Relaxed structures: Ba2LaNbO6

In Ba2LaNbO6, every Ba atom was replaced by Sr or Pb. Each began in the structure of Ba2LaNbO6, and the atoms and the lattice relaxed within its symmetry.

Ba2LaNbO6 (C2/m), relaxed in r2SCAN (VASP):
{"group": "C2/m", "cell": {"a": 10.525, "b": 6.089, "c": 6.168, "beta": 125.15}, "sites": [["Ba", "4i", 0.2478, 0, 0.7409], ["La", "2a", 0, 0, 0], ["Nb", "2d", 0, 0.5, 0.5], ["O", "4i", 0.2265, 0.5, 0.7987], ["O", "8j", 0.0399, 0.2685, 0.3148]]}

Ba2LaNbO6 (C2/m), relaxed in vdW-DF2 (VASP):
{"group": "C2/m", "cell": {"a": 10.757, "b": 6.226, "c": 6.293, "beta": 125.14}, "sites": [["Ba", "4i", 0.248, 0, 0.741], ["La", "2a", 0, 0, 0], ["Nb", "2d", 0, 0.5, 0.5], ["O", "4i", 0.2264, 0.5, 0.7989], ["O", "8j", 0.0399, 0.2689, 0.3145]]}

Sr2LaNbO6 (C2/m), unstable to distortion according to a learned potential, relaxed in PBEsol (VASP):
{"group": "C2/m", "cell": {"a": 10.131, "b": 5.933, "c": 5.985, "beta": 123.98}, "sites": [["La", "2a", 0, 0, 0], ["Nb", "2d", 0, 0.5, 0.5], ["O", "4i", 0.2228, 0.5, 0.8315], ["O", "8j", 0.0635, 0.2652, 0.3387], ["Sr", "4i", 0.2455, 0, 0.7234]]}

Sr2LaNbO6 (C2/m), unstable to distortion according to a learned potential, relaxed in vdW-DF2 (VASP):
{"group": "C2/m", "cell": {"a": 10.425, "b": 6.106, "c": 6.124, "beta": 124.07}, "sites": [["La", "2a", 0, 0, 0], ["Nb", "2d", 0, 0.5, 0.5], ["O", "4i", 0.2223, 0.5, 0.8312], ["O", "8j", 0.0625, 0.2665, 0.338], ["Sr", "4i", 0.2462, 0, 0.7243]]}

Pb2LaNbO6 (C2/m), unstable to distortion according to a learned potential, relaxed in r2SCAN (VASP):
{"group": "C2/m", "cell": {"a": 10.05, "b": 5.898, "c": 6.284, "beta": 123.31}, "sites": [["La", "2a", 0, 0, 0], ["Nb", "2d", 0, 0.5, 0.5], ["O", "4i", 0.2184, 0.5, 0.8016], ["O", "8j", 0.0664, 0.2596, 0.3452], ["Pb", "4i", 0.2384, 0, 0.692]]}

Pb2LaNbO6 (C2/m), unstable to distortion according to a learned potential, relaxed in PBEsol (VASP):
{"group": "C2/m", "cell": {"a": 10.006, "b": 5.881, "c": 6.2, "beta": 123.39}, "sites": [["La", "2a", 0, 0, 0], ["Nb", "2d", 0, 0.5, 0.5], ["O", "4i", 0.2191, 0.5, 0.8087], ["O", "8j", 0.0666, 0.2602, 0.344], ["Pb", "4i", 0.2397, 0, 0.6978]]}

Pb2LaNbO6 (C2/m), unstable to distortion according to a learned potential, relaxed in vdW-DF2 (VASP):
{"group": "C2/m", "cell": {"a": 10.396, "b": 6.13, "c": 6.28, "beta": 124.0}, "sites": [["La", "2a", 0, 0, 0], ["Nb", "2d", 0, 0.5, 0.5], ["O", "4i", 0.2196, 0.5, 0.8141], ["O", "8j", 0.0628, 0.2644, 0.3395], ["Pb", "4i", 0.2438, 0, 0.7097]]}

Sr2LaNbO6 (C2/m), held on the lattice of Ba2LaNbO6, relaxed in r2SCAN (VASP):
{"group": "C2/m", "cell": {"a": 10.527, "b": 6.09, "c": 6.168, "beta": 125.15}, "sites": [["La", "2a", 0, 0, 0], ["Nb", "2d", 0, 0.5, 0.5], ["O", "4i", 0.2227, 0.5, 0.8254], ["O", "8j", 0.0582, 0.2677, 0.3356], ["Sr", "4i", 0.2464, 0, 0.7248]]}

Sr2LaNbO6 (C2/m), held on the lattice of Ba2LaNbO6, relaxed in PBEsol (VASP):
{"group": "C2/m", "cell": {"a": 10.429, "b": 6.037, "c": 6.13, "beta": 125.05}, "sites": [["La", "2a", 0, 0, 0], ["Nb", "2d", 0, 0.5, 0.5], ["O", "4i", 0.2231, 0.5, 0.8277], ["O", "8j", 0.0598, 0.2667, 0.3366], ["Sr", "4i", 0.2462, 0, 0.7232]]}

Sr2LaNbO6 (C2/m), held on the lattice of Ba2LaNbO6, relaxed in vdW-DF2 (VASP):
{"group": "C2/m", "cell": {"a": 10.756, "b": 6.226, "c": 6.293, "beta": 125.14}, "sites": [["La", "2a", 0, 0, 0], ["Nb", "2d", 0, 0.5, 0.5], ["O", "4i", 0.2222, 0.5, 0.8273], ["O", "8j", 0.0592, 0.2679, 0.3364], ["Sr", "4i", 0.2468, 0, 0.7243]]}
